Relaxed structures: Li

In pure Li, one Li atom in 54 was replaced by Y, La or Hf. All runs used one cell of 54 atoms, in which the atoms and the lattice relaxed.

Y substituting for Li in Li (Im-3m), 1 in 54, relaxed in PBE (VASP):
{"group": "Pm-3m", "cell": {"a": 10.332}, "sites": [["Li", "1b", 0.5, 0.5, 0.5], ["Li", "6e", 0, 0, 0.3296], ["Li", "6f", 0.1611, 0.5, 0.5], ["Li", "8g", 0.1784, 0.1784, 0.1784], ["Li", "8g", 0.34, 0.34, 0.34], ["Li", "12i", 0, 0.3317, 0.3317], ["Li", "12j", 0.1677, 0.1677, 0.5], ["Y", "1a", 0, 0, 0]]}

Y substituting for Li in Li (Im-3m), 1 in 54, relaxed in PW91 (SIESTA):
{"group": "Pm-3m", "cell": {"a": 10.302}, "sites": [["Li", "1b", 0.5, 0.5, 0.5], ["Li", "6e", 0, 0, 0.3301], ["Li", "6f", 0.1613, 0.5, 0.5], ["Li", "8g", 0.1788, 0.1788, 0.1788], ["Li", "8g", 0.3401, 0.3401, 0.3401], ["Li", "12i", 0, 0.3319, 0.3319], ["Li", "12j", 0.1681, 0.1681, 0.5], ["Y", "1a", 0, 0, 0]]}

La substituting for Li in Li (Im-3m), 1 in 54, relaxed in PBE (VASP):
{"group": "Pm-3m", "cell": {"a": 10.359}, "sites": [["La", "1a", 0, 0, 0], ["Li", "1b", 0.5, 0.5, 0.5], ["Li", "6e", 0, 0, 0.3344], ["Li", "6f", 0.1593, 0.5, 0.5], ["Li", "8g", 0.1819, 0.1819, 0.1819], ["Li", "8g", 0.3416, 0.3416, 0.3416], ["Li", "12i", 0, 0.3311, 0.3311], ["Li", "12j", 0.1691, 0.1691, 0.5]]}

La substituting for Li in Li (Im-3m), 1 in 54, relaxed in PW91 (SIESTA):
{"group": "Pm-3m", "cell": {"a": 10.328}, "sites": [["La", "1a", 0, 0, 0], ["Li", "1b", 0.5, 0.5, 0.5], ["Li", "6e", 0, 0, 0.3346], ["Li", "6f", 0.1596, 0.5, 0.5], ["Li", "8g", 0.1816, 0.1816, 0.1816], ["Li", "8g", 0.3414, 0.3414, 0.3414], ["Li", "12i", 0, 0.3312, 0.3312], ["Li", "12j", 0.1693, 0.1693, 0.5]]}

Hf substituting for Li in Li (Im-3m), 1 in 54, relaxed in PBE (VASP):
{"group": "Pm-3m", "cell": {"a": 10.259}, "sites": [["Hf", "1a", 0, 0, 0], ["Li", "1b", 0.5, 0.5, 0.5], ["Li", "6e", 0, 0, 0.3196], ["Li", "6f", 0.1605, 0.5, 0.5], ["Li", "8g", 0.1706, 0.1706, 0.1706], ["Li", "8g", 0.3366, 0.3366, 0.3366], ["Li", "12i", 0, 0.3306, 0.3306], ["Li", "12j", 0.1646, 0.1646, 0.5]]}

Hf substituting for Li in Li (Im-3m), 1 in 54, relaxed in r2SCAN (VASP):
{"group": "Pm-3m", "cell": {"a": 10.401}, "sites": [["Hf", "1a", 0, 0, 0], ["Li", "1b", 0.5, 0.5, 0.5], ["Li", "6e", 0, 0, 0.3189], ["Li", "6f", 0.1607, 0.5, 0.5], ["Li", "8g", 0.1698, 0.1698, 0.1698], ["Li", "8g", 0.3364, 0.3364, 0.3364], ["Li", "12i", 0, 0.3304, 0.3304], ["Li", "12j", 0.1643, 0.1643, 0.5]]}

Hf substituting for Li in Li (Im-3m), 1 in 54, relaxed in PW91 (SIESTA):
{"group": "Pm-3m", "cell": {"a": 10.228}, "sites": [["Hf", "1a", 0, 0, 0], ["Li", "1b", 0.5, 0.5, 0.5], ["Li", "6e", 0, 0, 0.3204], ["Li", "6f", 0.1608, 0.5, 0.5], ["Li", "8g", 0.1709, 0.1709, 0.1709], ["Li", "8g", 0.3369, 0.3369, 0.3369], ["Li", "12i", 0, 0.3309, 0.3309], ["Li", "12j", 0.1648, 0.1648, 0.5]]}
